Relaxed structures: CuIrAl

In CuIrAl, one Cu atom in 8 was replaced by Ni or Ag. All runs used one cell of 24 atoms, in which the atoms and the lattice relaxed.

Ni substituting for Cu in CuIrAl (Pmmm), 1 in 8, relaxed in PBEsol (VASP):
{"group": "Immm", "cell": {"a": 8.204, "b": 8.426, "c": 11.104}, "sites": [["Al", "8k", 0.25, 0.25, 0.25], ["Al", "8n", 0.2495, 0.269, 0], ["Cu", "2a", 0, 0, 0], ["Cu", "2b", 0, 0.5, 0.5], ["Cu", "2c", 0, 0, 0.5], ["Cu", "4i", 0, 0, 0.2485], ["Cu", "4j", 0, 0.5, 0.2487], ["Ir", "8l", 0, 0.2503, 0.3751], ["Ir", "8l", 0, 0.2514, 0.1245], ["Ni", "2d", 0, 0.5, 0]]}

Ag substituting for Cu in CuIrAl (Pmmm), 1 in 8, relaxed in PBEsol (VASP):
{"group": "Immm", "cell": {"a": 8.205, "b": 8.548, "c": 11.149}, "sites": [["Ag", "2d", 0, 0.5, 0], ["Al", "8k", 0.25, 0.25, 0.25], ["Al", "8n", 0.2485, 0.2397, 0], ["Cu", "2a", 0, 0, 0], ["Cu", "2b", 0, 0.5, 0.5], ["Cu", "2c", 0, 0, 0.5], ["Cu", "4i", 0, 0, 0.2586], ["Cu", "4j", 0, 0.5, 0.2496], ["Ir", "8l", 0, 0.24, 0.1281], ["Ir", "8l", 0, 0.252, 0.3761]]}
